Relaxed structures: GaGeO3

In GaGeO3, one Ga atom in 6 was replaced by Al or Si. All runs used one cell of 30 atoms, in which the atoms and the lattice relaxed.

GaGeO3 (P-31m), relaxed in LDA (SIESTA):
{"group": "P-31m", "cell": {"a": 4.961, "c": 5.777}, "sites": [["Ga", "2c", "1/3", "2/3", 0], ["Ge", "2e", 0, 0, 0.2921], ["O", "6k", 0, 0.3424, 0.1892]]}

Al substituting for Ga in GaGeO3 (P-31m), 1 in 6, relaxed in r2SCAN (VASP):
{"group": "R32", "cell": {"a": 8.564, "c": 17.519}, "sites": [["Al", "3b", 0, 0, 0.5], ["Ga", "6c", 0, 0, 0.1659], ["Ga", "9e", 0, 0.3325, 0.5], ["Ge", "18f", 0.001, 0.6696, 0.4022], ["O", "18f", 0.1059, 0.2141, 0.4396], ["O", "18f", 0.1075, 0.221, 0.1036], ["O", "18f", 0.1086, 0.2204, 0.771]]}

Al substituting for Ga in GaGeO3 (P-31m), 1 in 6, relaxed in PBEsol (VASP):
{"group": "R32", "cell": {"a": 8.58, "c": 17.487}, "sites": [["Al", "3b", 0, 0, 0.5], ["Ga", "6c", 0, 0, 0.166], ["Ga", "9e", 0, 0.3325, 0.5], ["Ge", "18f", 0.0008, 0.6693, 0.4026], ["O", "18f", 0.1053, 0.2139, 0.4392], ["O", "18f", 0.1065, 0.2205, 0.1033], ["O", "18f", 0.1076, 0.22, 0.7706]]}

Al substituting for Ga in GaGeO3 (P-31m), 1 in 6, relaxed in LDA (SIESTA):
{"group": "R32", "cell": {"a": 8.549, "c": 17.311}, "sites": [["Al", "3b", 0, 0, 0.5], ["Ga", "6c", 0, 0, 0.1658], ["Ga", "9e", 0, 0.3323, 0.5], ["Ge", "18f", 0.0008, 0.6693, 0.4027], ["O", "18f", 0.1034, 0.2124, 0.4391], ["O", "18f", 0.1043, 0.2195, 0.1027], ["O", "18f", 0.1055, 0.2189, 0.7703]]}

Si substituting for Ga in GaGeO3 (P-31m), 1 in 6, relaxed in r2SCAN (VASP):
{"group": "R32", "cell": {"a": 8.562, "c": 17.92}, "sites": [["Ga", "6c", 0, 0, 0.1666], ["Ga", "9e", 0, 0.3354, 0.5], ["Ge", "18f", 0.0006, 0.6717, 0.5968], ["O", "18f", 0.0994, 0.2026, 0.4433], ["O", "18f", 0.1063, 0.2212, 0.1053], ["O", "18f", 0.1098, 0.2203, 0.7716], ["Si", "3b", 0, 0, 0.5]]}

Si substituting for Ga in GaGeO3 (P-31m), 1 in 6, relaxed in PBEsol (VASP):
{"group": "R32", "cell": {"a": 8.582, "c": 17.867}, "sites": [["Ga", "6c", 0, 0, 0.1668], ["Ga", "9e", 0, 0.3353, 0.5], ["Ge", "18f", 0.0009, 0.6715, 0.5965], ["O", "18f", 0.0988, 0.2025, 0.4428], ["O", "18f", 0.1052, 0.2206, 0.1049], ["O", "18f", 0.1087, 0.2199, 0.7712], ["Si", "3b", 0, 0, 0.5]]}

Si substituting for Ga in GaGeO3 (P-31m), 1 in 6, relaxed in LDA (SIESTA):
{"group": "R32", "cell": {"a": 8.557, "c": 17.656}, "sites": [["Ga", "6c", 0, 0, 0.1669], ["Ga", "9e", 0, 0.3349, 0.5], ["Ge", "18f", 0.0008, 0.6712, 0.5965], ["O", "18f", 0.0966, 0.2011, 0.4425], ["O", "18f", 0.103, 0.2193, 0.1045], ["O", "18f", 0.1056, 0.2188, 0.7706], ["Si", "3b", 0, 0, 0.5]]}
